Relaxed structures: Ag2Cu3Al2

The amount of Pd in Ag2Cu3Al2 was varied, by putting it in place of one Ag atom (next to 9 Ag and 3 Al) in cells of 56 and 14 atoms. In each cell the atoms and the lattice relaxed.

Ag2Cu3Al2 (P3m1), relaxed in LDA (VASP):
{"group": "P3m1", "cell": {"a": 2.756, "c": 29.085}, "sites": [["Ag", "1b", "1/3", "2/3", 0.4615], ["Ag", "1b", "1/3", "2/3", 0.7366], ["Ag", "1c", "2/3", "1/3", 0.8191], ["Ag", "1c", "2/3", "1/3", 0.9737], ["Al", "1b", "1/3", "2/3", 0.0506], ["Al", "1b", "1/3", "2/3", 0.1856], ["Al", "1b", "1/3", "2/3", 0.3215], ["Al", "1b", "1/3", "2/3", 0.8953], ["Cu", "1b", "1/3", "2/3", 0.5991], ["Cu", "1c", "2/3", "1/3", 0.118], ["Cu", "1c", "2/3", "1/3", 0.2532], ["Cu", "1c", "2/3", "1/3", 0.3874], ["Cu", "1c", "2/3", "1/3", 0.5349], ["Cu", "1c", "2/3", "1/3", 0.6634]]}

Ag2Cu3Al2 (P3m1), relaxed in optB88-vdW (CP2K):
{"group": "P3m1", "cell": {"a": 2.846, "c": 30.028}, "sites": [["Ag", "1b", "1/3", "2/3", 0.4595], ["Ag", "1b", "1/3", "2/3", 0.7372], ["Ag", "1c", "2/3", "1/3", 0.8202], ["Ag", "1c", "2/3", "1/3", 0.9761], ["Al", "1b", "1/3", "2/3", 0.0528], ["Al", "1b", "1/3", "2/3", 0.1859], ["Al", "1b", "1/3", "2/3", 0.3195], ["Al", "1b", "1/3", "2/3", 0.8973], ["Cu", "1b", "1/3", "2/3", 0.5985], ["Cu", "1c", "2/3", "1/3", 0.1193], ["Cu", "1c", "2/3", "1/3", 0.2524], ["Cu", "1c", "2/3", "1/3", 0.3844], ["Cu", "1c", "2/3", "1/3", 0.5338], ["Cu", "1c", "2/3", "1/3", 0.6631]]}

Pd substituting for Ag (next to 9 Ag and 3 Al) in Ag2Cu3Al2 (P3m1), 6.25% Pd, relaxed in r2SCAN (our DFT code):
{"group": "P3m1", "cell": {"a": 5.578, "c": 29.624}, "sites": [["Ag", "1a", 0, 0, 0.9731], ["Ag", "1b", "1/3", "2/3", 0.461], ["Ag", "1b", "1/3", "2/3", 0.7363], ["Ag", "3d", 0.0011, 0.5006, 0.8187], ["Ag", "3d", 0.3306, 0.1653, 0.7388], ["Ag", "3d", 0.3334, 0.1667, 0.4611], ["Ag", "3d", 0.5, 0, 0.9732], ["Al", "1b", "1/3", "2/3", 0.05], ["Al", "1b", "1/3", "2/3", 0.1851], ["Al", "1b", "1/3", "2/3", 0.3207], ["Al", "1b", "1/3", "2/3", 0.8952], ["Al", "3d", 0.333, 0.1665, 0.0501], ["Al", "3d", 0.3333, 0.1667, 0.3207], ["Al", "3d", 0.3333, 0.1667, 0.1851], ["Al", "3d", 0.3359, 0.168, 0.8948], ["Cu", "1a", 0, 0, 0.1177], ["Cu", "1a", 0, 0, 0.2525], ["Cu", "1a", 0, 0, 0.3863], ["Cu", "1a", 0, 0, 0.5351], ["Cu", "1a", 0, 0, 0.6644], ["Cu", "1b", "1/3", "2/3", 0.6001], ["Cu", "3d", 0.0001, 0.5001, 0.2525], ["Cu", "3d", 0.0011, 0.5006, 0.5354], ["Cu", "3d", 0.3318, 0.1659, 0.5996], ["Cu", "3d", 0.5001, 0.0001, 0.1174], ["Cu", "3d", 0.5002, 0.0003, 0.3863], ["Cu", "3d", 0.5027, 0.0054, 0.6641], ["Pd", "1a", 0, 0, 0.8295]]}

Pd substituting for Ag (next to 9 Ag and 3 Al) in Ag2Cu3Al2 (P3m1), 6.25% Pd, relaxed in PBEsol (our DFT code):
{"group": "P3m1", "cell": {"a": 5.56, "c": 29.384}, "sites": [["Ag", "1a", 0, 0, 0.9721], ["Ag", "1b", "1/3", "2/3", 0.4617], ["Ag", "1b", "1/3", "2/3", 0.7367], ["Ag", "3d", 0.0011, 0.5006, 0.8184], ["Ag", "3d", 0.3305, 0.1652, 0.739], ["Ag", "3d", 0.3334, 0.1667, 0.4617], ["Ag", "3d", 0.5, 0.0001, 0.9723], ["Al", "1b", "1/3", "2/3", 0.0491], ["Al", "1b", "1/3", "2/3", 0.1849], ["Al", "1b", "1/3", "2/3", 0.3214], ["Al", "1b", "1/3", "2/3", 0.8944], ["Al", "3d", 0.333, 0.1665, 0.0492], ["Al", "3d", 0.3333, 0.1666, 0.3214], ["Al", "3d", 0.3333, 0.1667, 0.185], ["Al", "3d", 0.3356, 0.1678, 0.8938], ["Cu", "1a", 0, 0, 0.1171], ["Cu", "1a", 0, 0, 0.2528], ["Cu", "1a", 0, 0, 0.3874], ["Cu", "1a", 0, 0, 0.5353], ["Cu", "1a", 0, 0, 0.665], ["Cu", "1b", "1/3", "2/3", 0.6005], ["Cu", "3d", 0.0001, 0.5, 0.2527], ["Cu", "3d", 0.0011, 0.5005, 0.5355], ["Cu", "3d", 0.332, 0.166, 0.6], ["Cu", "3d", 0.5001, 0.0002, 0.1169], ["Cu", "3d", 0.5001, 0.0003, 0.3873], ["Cu", "3d", 0.5025, 0.005, 0.6648], ["Pd", "1a", 0, 0, 0.8277]]}

Pd substituting for Ag (next to 9 Ag and 3 Al) in Ag2Cu3Al2 (P3m1), 6.25% Pd, relaxed in HSE06 (our DFT code):
{"group": "P3m1", "cell": {"a": 5.638, "c": 29.847}, "sites": [["Ag", "1a", 0, 0, 0.9731], ["Ag", "1b", "1/3", "2/3", 0.4603], ["Ag", "1b", "1/3", "2/3", 0.7383], ["Ag", "3d", 0.0014, 0.5007, 0.8202], ["Ag", "3d", 0.3301, 0.165, 0.741], ["Ag", "3d", 0.3333, 0.1667, 0.4604], ["Ag", "3d", 0.5, 0, 0.9732], ["Al", "1b", "1/3", "2/3", 0.0493], ["Al", "1b", "1/3", "2/3", 0.1842], ["Al", "1b", "1/3", "2/3", 0.3198], ["Al", "1b", "1/3", "2/3", 0.8958], ["Al", "3d", 0.3331, 0.1665, 0.0493], ["Al", "3d", 0.3333, 0.1666, 0.3197], ["Al", "3d", 0.3333, 0.1667, 0.1843], ["Al", "3d", 0.3365, 0.1682, 0.8952], ["Cu", "1a", 0, 0, 0.1169], ["Cu", "1a", 0, 0, 0.2514], ["Cu", "1a", 0, 0, 0.3853], ["Cu", "1a", 0, 0, 0.5348], ["Cu", "1a", 0, 0, 0.6661], ["Cu", "1b", "1/3", "2/3", 0.6006], ["Cu", "3d", 0.0001, 0.5001, 0.2514], ["Cu", "3d", 0.0009, 0.5005, 0.535], ["Cu", "3d", 0.3323, 0.1661, 0.6002], ["Cu", "3d", 0.5001, 0.0002, 0.1166], ["Cu", "3d", 0.5002, 0.0004, 0.3853], ["Cu", "3d", 0.5023, 0.0046, 0.6658], ["Pd", "1a", 0, 0, 0.8317]]}

Pd substituting for Ag (next to 9 Ag and 3 Al) in Ag2Cu3Al2 (P3m1), 25% Pd, relaxed in r2SCAN (our DFT code):
14
Lattice="2.8022 0 0 -1.4011 2.4267 0 0 0 29.0884" pbc="T T T"
Al 0 1.618 1.376
Cu 1.401 0.809 3.36
Al 0 1.618 5.348
Cu 1.401 0.809 7.332
Al 0 1.618 9.334
Cu 1.401 0.809 11.266
Ag 0 1.618 13.465
Cu 1.401 0.809 15.638
Cu 0 1.618 17.519
Cu 1.401 0.809 19.4
Ag 0 1.618 21.561
Pd 1.401 0.809 23.952
Al 0 1.618 25.878
Ag 1.401 0.809 28.187

Pd substituting for Ag (next to 9 Ag and 3 Al) in Ag2Cu3Al2 (P3m1), 25% Pd, relaxed in PBEsol (our DFT code):
14
Lattice="2.7913 0 0 -1.3956 2.4173 0 0 0 28.9076" pbc="T T T"
Al 0 1.612 1.35
Cu 1.396 0.806 3.33
Al 0 1.612 5.312
Cu 1.396 0.806 7.292
Al 0 1.612 9.29
Cu 1.396 0.806 11.217
Ag 0 1.612 13.39
Cu 1.396 0.806 15.538
Cu 0 1.612 17.416
Cu 1.396 0.806 19.294
Ag 0 1.612 21.432
Pd 1.396 0.806 23.786
Al 0 1.612 25.708
Ag 1.396 0.806 27.998

Pd substituting for Ag (next to 9 Ag and 3 Al) in Ag2Cu3Al2 (P3m1), 25% Pd, relaxed in LDA (VASP):
14
Lattice="2.7678 0 0 -1.3839 2.397 0 0 0 28.5545" pbc="T T T"
Al 0 1.598 1.338
Cu 1.384 0.799 3.295
Al 0 1.598 5.257
Cu 1.384 0.799 7.215
Al 0 1.598 9.191
Cu 1.384 0.799 11.098
Ag 0 1.598 13.237
Cu 1.384 0.799 15.349
Cu 0 1.598 17.196
Cu 1.384 0.799 19.042
Ag 0 1.598 21.147
Pd 1.384 0.799 23.474
Al 0 1.598 25.388
Ag 1.384 0.799 27.654

Pd substituting for Ag (next to 9 Ag and 3 Al) in Ag2Cu3Al2 (P3m1), 25% Pd, relaxed in HSE06 (our DFT code):
14
Lattice="2.8257 0 0 -1.4128 2.4471 0 0 0 29.4244" pbc="T T T"
Al 0 1.631 1.356
Cu 1.413 0.816 3.365
Al 0 1.631 5.374
Cu 1.413 0.816 7.375
Al 0 1.631 9.404
Cu 1.413 0.816 11.357
Ag 0 1.631 13.6
Cu 1.413 0.816 15.809
Cu 0 1.631 17.755
Cu 1.413 0.816 19.696
Ag 0 1.631 21.899
Pd 1.413 0.816 24.294
Al 0 1.631 26.185
Ag 1.413 0.816 28.502

Pd substituting for Ag (next to 9 Ag and 3 Al) in Ag2Cu3Al2 (P3m1), 25% Pd, relaxed in optB88-vdW (CP2K):
14
Lattice="2.8577 0 0 -1.4288 2.4748 0 0 0 29.3967" pbc="T T T"
Al 0 1.65 1.416
Cu 1.429 0.825 3.411
Al 0 1.65 5.402
Cu 1.429 0.825 7.391
Al 0 1.65 9.397
Cu 1.429 0.825 11.333
Ag 0 1.65 13.568
Cu 1.429 0.825 15.78
Cu 0 1.65 17.703
Cu 1.429 0.825 19.626
Ag 0 1.65 21.832
Pd 1.429 0.825 24.249
Al 0 1.65 26.167
Ag 1.429 0.825 28.502
